Relaxed structures: KRb2Ag3O6

In KRb2Ag3O6, every Rb atom was replaced by Li, Na or Cs. Each began in the structure of KRb2Ag3O6, and the atoms and the lattice relaxed within its symmetry.

KRb2Ag3O6 (C2/m), relaxed in r2SCAN (VASP):
{"group": "C2/m", "cell": {"a": 9.592, "b": 11.935, "c": 8.025, "beta": 118.63}, "sites": [["Ag", "4e", 0.25, 0.25, 0], ["Ag", "8j", 0.0835, 0.2502, 0.332], ["K", "4i", 0.164, 0, 0.164], ["O", "8j", 0.0806, 0.1384, 0.8389], ["O", "8j", 0.085, 0.3613, 0.8325], ["O", "8j", 0.2495, 0.361, 0.5036], ["Rb", "2c", 0, 0, 0.5], ["Rb", "2d", 0, 0.5, 0.5], ["Rb", "4i", 0.1674, 0.5, 0.1656]]}

KRb2Ag3O6 (C2/m), relaxed in PBEsol (VASP):
{"group": "C2/m", "cell": {"a": 9.599, "b": 11.789, "c": 8.044, "beta": 119.0}, "sites": [["Ag", "4e", 0.25, 0.25, 0], ["Ag", "8j", 0.0835, 0.2502, 0.3322], ["K", "4i", 0.1642, 0, 0.1642], ["O", "8j", 0.0809, 0.1378, 0.8383], ["O", "8j", 0.0848, 0.3619, 0.8326], ["O", "8j", 0.2495, 0.3617, 0.5033], ["Rb", "2c", 0, 0, 0.5], ["Rb", "2d", 0, 0.5, 0.5], ["Rb", "4i", 0.1674, 0.5, 0.1655]]}

KLi2Ag3O6 (C2/m), unstable to distortion according to a learned potential, relaxed in PBEsol (VASP):
{"group": "C2/m", "cell": {"a": 10.509, "b": 10.915, "c": 6.575, "beta": 122.53}, "sites": [["Ag", "4e", 0.25, 0.25, 0], ["Ag", "8j", 0.0841, 0.246, 0.3139], ["K", "4i", 0.1817, 0.5, 0.6883], ["Li", "2a", 0, 0, 0], ["Li", "2b", 0, 0.5, 0], ["Li", "4i", 0.1693, 0, 0.6969], ["O", "8j", 0.0788, 0.3662, 0.883], ["O", "8j", 0.0857, 0.1217, 0.8505], ["O", "8j", 0.2455, 0.1331, 0.5471]]}

KNa2Ag3O6 (C2/m), unstable to distortion according to a learned potential, relaxed in PBEsol (VASP):
{"group": "C2/m", "cell": {"a": 8.957, "b": 11.263, "c": 7.36, "beta": 115.87}, "sites": [["Ag", "4e", 0.25, 0.25, 0], ["Ag", "8j", 0.0829, 0.2494, 0.3362], ["K", "4i", 0.1683, 0, 0.1679], ["Na", "2c", 0, 0, 0.5], ["Na", "2d", 0, 0.5, 0.5], ["Na", "4i", 0.1651, 0.5, 0.1737], ["O", "8j", 0.0798, 0.3706, 0.8344], ["O", "8j", 0.0889, 0.1297, 0.8225], ["O", "8j", 0.2497, 0.1285, 0.507]]}

Cs2KAg3O6 (C2/m), relaxed in PBEsol (VASP):
{"group": "C2/m", "cell": {"a": 9.975, "b": 11.945, "c": 8.398, "beta": 119.98}, "sites": [["Ag", "4e", 0.25, 0.25, 0], ["Ag", "8j", 0.0837, 0.2504, 0.3311], ["Cs", "2c", 0, 0, 0.5], ["Cs", "2d", 0, 0.5, 0.5], ["Cs", "4i", 0.1693, 0.5, 0.1613], ["K", "4i", 0.1591, 0, 0.1618], ["O", "8j", 0.0783, 0.1413, 0.8435], ["O", "8j", 0.0862, 0.3581, 0.8316], ["O", "8j", 0.249, 0.3576, 0.5067]]}

Cs2KAg3O6 (C2/m), held on the lattice of KRb2Ag3O6, relaxed in r2SCAN (VASP):
{"group": "C2/m", "cell": {"a": 9.591, "b": 11.936, "c": 8.026, "beta": 118.62}, "sites": [["Ag", "4e", 0.25, 0.25, 0], ["Ag", "8j", 0.0835, 0.2506, 0.3305], ["Cs", "2c", 0, 0, 0.5], ["Cs", "2d", 0, 0.5, 0.5], ["Cs", "4i", 0.1691, 0.5, 0.1624], ["K", "4i", 0.1593, 0, 0.1603], ["O", "8j", 0.0765, 0.1398, 0.8469], ["O", "8j", 0.0879, 0.3597, 0.8307], ["O", "8j", 0.2488, 0.3588, 0.5096]]}

Cs2KAg3O6 (C2/m), held on the lattice of KRb2Ag3O6, relaxed in PBEsol (VASP):
{"group": "C2/m", "cell": {"a": 9.6, "b": 11.789, "c": 8.043, "beta": 119.0}, "sites": [["Ag", "4e", 0.25, 0.25, 0], ["Ag", "8j", 0.0835, 0.2506, 0.3309], ["Cs", "2c", 0, 0, 0.5], ["Cs", "2d", 0, 0.5, 0.5], ["Cs", "4i", 0.1688, 0.5, 0.1629], ["K", "4i", 0.1598, 0, 0.1607], ["O", "8j", 0.0773, 0.139, 0.8453], ["O", "8j", 0.0874, 0.3607, 0.8311], ["O", "8j", 0.2489, 0.3598, 0.5087]]}
